Crystal record: Cd6Te5Se (P31m)

Cd6Te5Se was built from CdSe (P63mc) by replacing 83.3% of the Se by Te in an ordered pattern.

Structure relaxed by PBE in the program Quantum ESPRESSO. Also run on that structure: SCAN (VASP). Relaxed separately: the machine-learned potential PET-OMat-S+D3(BJ).

Computing times, on virtual CPUs of a shared server
Method | k-points | One run
PBE (Quantum ESPRESSO) | 3×4×4 | 4.3 min on 2 CPUs
SCAN (VASP) | 3×4×4 | not given
PET-OMat-S+D3(BJ) | n/a | under 1 s on 1 CPU
One run is the wall time to compute the 12-atom cell from scratch, at fixed geometry with those k-points, plus any analysis of its bands, orbitals and charges, which differs between methods.

Spin-orbit coupling is left out of the properties listed below, though the crystal holds Te.

Property | PBE | PET-OMat-S+D3(BJ) | SCAN
Band gap (eV) | 0.51 | n/a | 0.81
Formation energy (eV/atom) | −0.471 | −0.381 | n/a
Volume per atom (Å³) | 35.28 | 33.64 | n/a
Bulk modulus (GPa) | 37 | 41 | n/a
Harmonic-mean electron mass (m_e) | 0.052 | n/a | n/a
Harmonic-mean hole mass (m_e) | 0.16 | n/a | n/a
Shear modulus (GPa) | 13 | 12 | n/a
Debye temperature from elasticity (K) | 158 | 152 | n/a
Highest TO phonon at Γ (cm⁻¹) | 161 | 178 | n/a

In PBE the gap is direct; the valence edge is mainly Te p. The force field Stillinger-Weber disagrees on the highest TO phonon at Γ, giving 229 cm⁻¹.

At 0 K, PBE finds no imaginary vibration at the zone centre.

The crystal is trigonal (P31m). Its primitive cell in fractional coordinates:
a, b, c = 7.594, 8.023, 8.023 Å; α, β, γ = 120°, 90°, 90°
Te 0.8743 0.9949 0.6667
Te 0.8743 0.3385 0.3385
Te 0.8743 0.6667 0.9949
Te 0.3757 0.3333 0
Te 0.3757 0 0.3333
Se 0.3769 0.6667 0.6667
Cd 0.4956 0.9855 0.6667
Cd 0.4956 0.3479 0.3479
Cd 0.4956 0.6667 0.9855
Cd 0.998 0.3333 0
Cd 0.0209 0.6667 0.6667
Cd 0.998 0 0.3333